Monoclinic P2WO6 from first principles

This crystal was modelled from Bi2WO6 (C2/m) by replacing Bi by Y, then replacing Y by P.

We optimised the atoms and lattice with plane-wave r2SCAN in VASP, keeping the symmetry. We then ran the hybrid HSE06 (VASP) on the result.

Computing times, on virtual CPUs of a shared Intel Xeon server
Method | k-points | One run
r2SCAN (VASP) | 7×3×7 | 3.9 min on 6 CPUs
ωB97X (VASP) | 4×2×4 | 23 min on 16 CPUs
HSE06 (VASP) | 4×2×4 | 22 min on 16 CPUs
One run is the wall time to compute the 18-atom cell from scratch, at fixed geometry with those k-points, plus any analysis of its bands, orbitals and charges, which differs between methods.

An atom moved by 1.3 Å as the cell relaxed, so its bonds may not be those that it was built with. A machine-learned potential finds that this structure, once disturbed, distorts and gains at least 167 meV per atom. Spin-orbit coupling is left out of the properties listed below, though the crystal holds W. The formation energy's elemental references include orthorhombic P.

{"space_group": "C2/m (No. 12)", "abc_angstrom": [16.293, 3.691, 8.886], "angles": [90, 99.74, 90], "sites": [["O", "4i", 0.0113, 0, 0.6705], ["O", "4i", 0.1933, 0, 0.3843], ["O", "4i", 0.7663, 0, 0.1313], ["O", "4i", 0.3936, 0, 0.1701], ["O", "4i", 0.4166, 0, 0.5101], ["O", "4i", 0.5661, 0, 0.1631], ["W", "4i", 0.5013, 0, 0.2948], ["P", "4i", 0.8438, 0, 0.0707], ["P", "4i", 0.1558, 0, 0.5217]]}

Property | r2SCAN | HSE06
Band gap (eV) | 1.60 | 2.39
Formation energy (eV/atom) | −1.540 | n/a
Volume per atom (Å³) | 14.63 | n/a

In r2SCAN the gap is indirect; the valence edge is mainly O p; the conduction edge is mainly W d. ωB97X typically makes a semiconductor's gap 4.2 eV too wide. The hybrid ωB97X in the program VASP disagrees on the band gap, giving 7.56 eV. mBJ in the program VASP has no result, as it failed a test of convergence.

At 0 K, the machine-learned potential PET-MAD-S 1.6 finds it unstable, with imaginary vibration at the zone centre (down to 344i cm⁻¹).